Ag4CuAuN2Te8 (P-4)

This crystal was built from Ag2CuPTe4 (I-4) by replacing P by N, then rearranging the Cu and Ag atoms into a pattern of space group P-421m, then replacing 50% of the Cu by Au in an ordered pattern.

Method
The geometry is from r2SCAN (our DFT code, 500 eV cutoff) under symmetry constraints. Values from the hybrid HSE06 (our DFT code), PBEsol (our DFT code) and the machine-learned potential PET-MAD-S 1.6 follow a separate relaxation.

Computing times, on virtual CPUs of a shared AMD EPYC server
Method | k-points | One run
r2SCAN (our DFT code) | 5×5×3 | 3.1 min on 1 CPU
r2SCAN (VASP) | 5×5×3 | not given
PBEsol (our DFT code) | 5×5×3 | 73 s on 1 CPU
r2SCAN+SOC (our DFT code) | 5×5×3 | 83 s on 4 CPUs
HSE06 (our DFT code) | 5×5×3 | 79 s on 8 CPUs
PET-MAD-S 1.6 | n/a | under 1 s on 1 CPU
One run is the wall time to compute the 16-atom cell from scratch, at fixed geometry with those k-points, plus any analysis of its bands, orbitals and charges, which differs between methods.

HSE06 tends to make a metal's bands too wide and its moments too large, so a GGA is often nearer to measurement. The density of states is a broadened average over interpolated bands, and can be 20% or more from the value at the Fermi level itself.

Structure
The crystal is tetragonal (P-4). Its primitive cell in extended XYZ format, in Å:
16
Lattice="0 6.3134 0 6.3134 0 0 0 0 -10.509" pbc="T T T"
N 0 3.157 -7.772
N 3.157 0 -2.737
Au 0 0 -5.255
Ag 3.157 3.157 0
Ag 0 0 0
Ag 3.157 0 -7.832
Ag 0 3.157 -2.677
Cu 3.157 3.157 -5.255
Te 1.877 4.905 -3.955
Te 5.006 1.838 -9.005
Te 1.838 1.307 -1.504
Te 4.905 4.436 -6.554
Te 1.307 4.476 -9.005
Te 4.436 1.408 -3.955
Te 1.408 1.877 -6.554
Te 4.476 5.006 -1.504

Properties
Property | Method and value
Formation energy (eV/atom) | r2SCAN gives 0.336, HSE06 gives 0.337, PBEsol gives 0.341, PET-MAD-S 1.6 gives 0.303
Volume per atom (Å³) | r2SCAN gives 26.18, HSE06 gives 26.19, PBEsol gives 25.25, PET-MAD-S 1.6 gives 26.30
Density of states within 0.4 eV of E_F (states/eV per atom) | r2SCAN gives 0.47, HSE06 gives 0.24, PBEsol gives 0.49

It has no band gap in r2SCAN. It has none in HSE06 either.

Stability
At 0 K, PBEsol finds it unstable, with imaginary vibration at the zone centre (down to 29i cm⁻¹). In r2SCAN it is unstable against its elements.